Crystal record: HfZrTiSiO8 (P2)

This crystal was built from HfZrTi2O8 (P2; itself made from TiO2 by substitution) by replacing 50% of the Ti by Si in an ordered pattern.

PBEsol: plane-wave DFT (VASP), gave the structure
SevenNet-0: machine-learned potential, relaxed for itself
r2SCAN: meta-GGA DFT (VASP), at the PBEsol geometry

Computing times, on virtual CPUs of a shared server
Method | k-points | One run
PBEsol (VASP) | 6×5×5 | 3.5 min on 1 CPU
r2SCAN (VASP) | 6×5×5 | 4.3 min on 2 CPUs
SevenNet-0 | n/a | under 1 s on 1 CPU
One run is the wall time to compute the 12-atom cell from scratch, at fixed geometry with those k-points, plus any analysis of its bands, orbitals and charges, which differs between methods.

The crystal is monoclinic (P2). Its primitive cell in extended XYZ format, in Å:
12
Lattice="5.3702 0 -0.0374 0 5.4091 0 -2.7196 0 4.9281" pbc="T T T"
O -1.459 1.243 4.58
O 0.027 5.361 1.854
O 4.11 1.243 0.31
O 2.623 5.361 3.036
O 1.394 4.167 4.533
O 2.639 2.746 2.042
O 1.257 4.167 0.358
O 0.012 2.746 2.849
Si 0 5.403 0
Ti 1.325 4.093 2.445
Zr 2.685 2.752 -0.019
Hf -1.36 1.288 2.464

Hf has 6 O at 2.02 to 2.12 Å; Zr has 6 O at 2.05 to 2.10 Å; Ti has 6 O at 1.91 to 2.09 Å.

Band gap (eV): PBEsol gives 2.67, r2SCAN gives 3.10
Formation energy (eV/atom): PBEsol gives −3.193, SevenNet-0 gives −3.072
Volume per atom (Å³): PBEsol gives 11.88, SevenNet-0 gives 12.32
Mean static permittivity: PBEsol gives 18.1
Bulk modulus (GPa): PBEsol gives 197, SevenNet-0 gives 182
Harmonic-mean electron mass (m_e): PBEsol gives 1.028
Long-wavelength refractive index: PBEsol gives 2.18
Shear modulus (GPa): PBEsol gives 63, SevenNet-0 gives 47

In PBEsol the valence edge is mainly O p; the conduction edge is mainly Ti d.

At 0 K, PBEsol finds no imaginary vibration at the zone centre.